Trigonal BaIr2Ni from first principles

The starting structure is a calculated one from the Alexandria database (agm002377594).

r2SCAN: meta-GGA DFT (our DFT code), gave the structure
HSE06: hybrid DFT (our DFT code), relaxed for itself
PBEsol: plane-wave DFT (our DFT code), relaxed for itself
MACE-MPA-0: machine-learned potential, relaxed for itself

Computing times, on virtual CPUs of a shared AMD EPYC server
Method | k-points | One run
r2SCAN (our DFT code) | 11×11×11 | 57 s on 1 CPU
PBEsol (our DFT code) | 11×11×11 | 44 s on 1 CPU
MS-B86bl (VASP) | 11×11×11 | not given
r2SCAN+rVV10+SOC (our DFT code) | 11×11×11 | 59 s on 2 CPUs
HSE06 (our DFT code) | 9×9×9 | 34 s on 8 CPUs
HSE12s+SOC (our DFT code) | 9×9×9 | 2.6 min on 16 CPUs
MACE-MPA-0 | n/a | under 1 s on 1 CPU
PBEsol+DMFT (w2dynamics) | 10×10×10 | not given
One run is the wall time to compute the 4-atom cell from scratch, at fixed geometry with those k-points, plus any analysis of its bands, orbitals and charges, which differs between methods. DMFT's k-points and times are for primitive cells, which can have fewer atoms, and one run covers its bands and all the iterations of its loop.

The properties listed below are for a state with no moment on Ni. HSE06 tends to make a metal's bands too wide and its moments too large, so a GGA is often nearer to measurement. The density of states is a broadened average over interpolated bands, and can be 20% or more from the value at the Fermi level itself.

Property | Method and value
Formation energy (eV/atom) | r2SCAN gives −0.162, HSE06 gives −0.066, PBEsol gives −0.061, MACE-MPA-0 gives −0.096
Volume per atom (Å³) | r2SCAN gives 22.96, HSE06 gives 22.71, PBEsol gives 22.47, MACE-MPA-0 gives 23.50
Bulk modulus (GPa) | PBEsol gives 110, MACE-MPA-0 gives 90
Density of states at E_F (states/eV per atom) | r2SCAN gives 0.79, HSE06 gives 0.43, PBEsol gives 0.81
Shear modulus (GPa) | PBEsol gives 44, MACE-MPA-0 gives 33
Highest phonon at Γ (cm⁻¹) | HSE06 gives 237, PBEsol gives 241, MACE-MPA-0 gives 190

It has no band gap in r2SCAN, and the states at the Fermi level are mainly Ir d and Ni d. It has none in HSE06 either. Dynamical mean-field theory (PBEsol+DMFT in w2dynamics; U = 8.5 eV and J = 0.93 eV on Ni d) describes the paramagnet at 600 K. Such results depend on U and J. The paramagnet is a Fermi liquid. It has a mass enhancement of 1.2 and no large unscreened d moment.

At 0 K, PBEsol finds no imaginary vibration in a supercell of 256 atoms, though MACE-MPA-0 finds it unstable, with imaginary vibration at the zone centre (down to 28i cm⁻¹).

The crystal is trigonal, R-3m (No. 166, hexagonal axes), with a = 4.330 Å, c = 16.969 Å. Its sites are Ni 3b (0, 0, 1/2); Ba 3a (0, 0, 0); Ir 6c (0, 0, 0.1774).